Relaxed structures: SiGe

Hydrostatic pressure was applied to SiGe. The atoms and the lattice relaxed at each pressure.

SiGe (F-43m), at 1.5 GPa, relaxed in WC (GPAW):
{"group": "F-43m", "cell": {"a": 5.523}, "sites": [["Ge", "4a", 0, 0, 0], ["Si", "4c", 0.25, 0.25, 0.25]]}

SiGe (F-43m), at 3 GPa, relaxed in WC (GPAW):
{"group": "F-43m", "cell": {"a": 5.493}, "sites": [["Ge", "4a", 0, 0, 0], ["Si", "4c", 0.25, 0.25, 0.25]]}

SiGe (F-43m), at 4.5 GPa, relaxed in WC (GPAW):
{"group": "F-43m", "cell": {"a": 5.466}, "sites": [["Ge", "4a", 0, 0, 0], ["Si", "4c", 0.25, 0.25, 0.25]]}

SiGe (F-43m), at 6 GPa, relaxed in WC (GPAW):
{"group": "F-43m", "cell": {"a": 5.44}, "sites": [["Ge", "4a", 0, 0, 0], ["Si", "4c", 0.25, 0.25, 0.25]]}
